Computed properties of Ba4CuAgO8 (Cmmm)

This crystal was derived from Ba2CuO4 (I4/mmm) by replacing 50% of the Cu by Ag in an ordered pattern.

Method
Structure relaxed by r2SCAN in the program VASP. Also run on that structure: OFR2 (VASP). Relaxed separately: PBEsol (VASP) and the machine-learned potential MACE-MPA-0.

Computing times, on virtual CPUs of a shared AMD EPYC server
Method | k-points | One run
r2SCAN (VASP) | 7×6×7 | not given
r2SCAN (GPAW) | 7×6×7 | 18 min on 8 CPUs
PBEsol (VASP) | 7×6×7 | not given
OFR2 (VASP) | 7×6×7 | not given
MACE-MPA-0 | n/a | under 1 s on 1 CPU
PBEsol+DMFT (w2dynamics) | 6×6×6 | not given
One run is the wall time to compute the 14-atom cell from scratch, at fixed geometry with those k-points, plus any analysis of its bands, orbitals and charges, which differs between methods. DMFT's k-points and times are for primitive cells, which can have fewer atoms, and one run covers its bands and all the iterations of its loop.

OFR2 is an orbital-free form of r2SCAN, made for metals, which takes the density's Laplacian in place of the kinetic energy density. The density of states is a broadened average over interpolated bands, and can be 20% or more from the value at the Fermi level itself.

Structure
The crystal is orthorhombic (Cmmm). Its primitive cell in extended XYZ format, in Å:
14
Lattice="4.0769 4.0769 0 4.0821 -4.0821 0 -2.0384 -2.0384 -6.506" pbc="T T T"
O 4.069 -1.985 0
O 4.09 1.98 0
O 6.062 0.008 0
O 2.097 -0.013 0
O 2.041 -2.041 -4.585
O 2.038 2.038 -4.461
O 0 0 -2.045
O 4.08 -0.003 -1.921
Ag 0 0 0
Cu 4.08 -0.003 0
Ba 2.041 -2.041 -1.856
Ba 2.038 2.038 -1.833
Ba 0 0 -4.673
Ba 4.08 -0.003 -4.65

Properties
Property | Method and value
Formation energy (eV/atom) | r2SCAN gives −1.901, PBEsol gives −1.789, MACE-MPA-0 gives −1.766
Volume per atom (Å³) | r2SCAN gives 15.47, PBEsol gives 15.06, MACE-MPA-0 gives 16.18
Bulk modulus (GPa) | MACE-MPA-0 gives 86
Density of states within 0.4 eV of E_F (states/eV per atom) | r2SCAN gives 0.50, PBEsol gives 0.64, OFR2 gives 0.60

It has no band gap in r2SCAN, and the states at the Fermi level are mainly O p. Dynamical mean-field theory (PBEsol+DMFT in w2dynamics; U = 9.4 eV and J = 0.98 eV on Cu d; a static U of 8 eV on O p) describes the paramagnet at 600 K. Such results depend on U and J, and some true Mott insulators stay metals. The paramagnet is a Fermi liquid. It has a mass enhancement of 1.1 and no large unscreened d moment.

Stability
At 0 K, MACE-MPA-0 finds no imaginary vibration in a supercell of 56 atoms.